Relaxed structures: RbGeSbBr6

Films of RbGeSbBr6 with (11-20) faces were cut to different thicknesses. Each has the bulk's composition, and bare surfaces. The in-plane lattice was held at the bulk's, and all atoms relaxed.

The (11-20) surface of RbGeSbBr6 (P312), 3.6 Å film, relaxed in PBEsol:
9
Lattice="7.5831 0 0 0 12.417 0 0 0 15.6793" pbc="T T F"
Br 4.682 12.197 5.977
Br 1.851 8.931 6.816
Br 2.077 3.628 7.067
Ge 3.792 2.05 7.84
Rb 0 6.256 7.84
Sb 3.792 10.477 7.84
Br 5.506 3.628 8.612
Br 5.732 8.931 8.864
Br 2.901 12.197 9.702

The (11-20) surface of RbGeSbBr6 (P312), 7.2 Å film, relaxed in PBEsol:
18
Lattice="7.5831 0 0 0 12.417 0 0 0 19.2637" pbc="T T F"
Br 1.496 3.376 6.589
Br 5.542 12.169 7.331
Br 1.79 12.358 7.372
Ge 3.163 2.185 7.921
Sb 3.618 10.417 8.039
Br 3.906 5.121 8.815
Br 1.634 8.744 8.968
Rb 0.225 5.355 9.12
Br 5.631 8.568 9.069
Rb 7.358 11.564 10.144
Br 1.952 2.36 10.195
Br 5.949 2.536 10.295
Br 3.677 11.33 10.449
Sb 3.966 4.208 11.225
Ge 4.421 8.393 11.343
Br 2.041 5.961 11.933
Br 5.793 6.15 11.891
Br 6.087 9.585 12.675

The (11-20) surface of RbGeSbBr6 (P312), 10.8 Å film, relaxed in PBEsol:
27
Lattice="7.5831 0 0 0 12.417 0 0 0 22.8481" pbc="T T F"
Br 1.7 8.722 6.516
Br 1.595 3.59 6.565
Br 1.269 12.414 7.567
Ge 2.952 2.105 7.994
Rb 0.018 6.203 8.024
Sb 3.114 10.419 8.041
Br 4.897 4.139 8.896
Br 4.92 8.367 8.924
Br 4.511 12.271 9.594
Br 1.642 9.732 10.096
Br 1.646 2.686 10.161
Br 2.058 6.258 10.85
Rb 0 0.003 11.424
Sb 3.792 4.19 11.424
Ge 3.792 8.251 11.424
Br 5.525 6.258 11.998
Br 5.937 2.686 12.687
Br 5.942 9.732 12.752
Br 3.072 12.271 13.254
Br 2.663 8.367 13.924
Br 2.686 4.139 13.952
Rb 7.565 6.203 14.824
Sb 4.469 10.419 14.807
Ge 4.631 2.105 14.854
Br 6.314 12.414 15.281
Br 5.988 3.59 16.283
Br 5.883 8.722 16.332
